Relaxed structures: CdZn4S5

In CdZn4S5, every Zn atom was replaced by Be or Mg. Each began in the structure of CdZn4S5, and the atoms and the lattice relaxed within its symmetry.

CdBe4S5 (R3m), relaxed in r2SCAN (VASP):
{"group": "R3m", "cell": {"a": 3.553, "c": 44.924}, "sites": [["Be", "3a", 0, 0, 0.2647], ["Be", "3a", 0, 0, 0.4738], ["Be", "3a", 0, 0, 0.8693], ["Be", "3a", 0, 0, 0.9934], ["Cd", "3a", 0, 0, 0.7362], ["S", "3a", 0, 0, 0.0396], ["S", "3a", 0, 0, 0.3115], ["S", "3a", 0, 0, 0.5206], ["S", "3a", 0, 0, 0.7918], ["S", "3a", 0, 0, 0.9158]]}

CdMg4S5 (R3m), relaxed in r2SCAN (VASP):
{"group": "R3m", "cell": {"a": 4.04, "c": 49.119}, "sites": [["Cd", "3a", 0, 0, 0.2662], ["Mg", "3a", 0, 0, 0.002], ["Mg", "3a", 0, 0, 0.1332], ["Mg", "3a", 0, 0, 0.532], ["Mg", "3a", 0, 0, 0.7339], ["S", "3a", 0, 0, 0.0833], ["S", "3a", 0, 0, 0.2142], ["S", "3a", 0, 0, 0.4822], ["S", "3a", 0, 0, 0.6841], ["S", "3a", 0, 0, 0.9522]]}
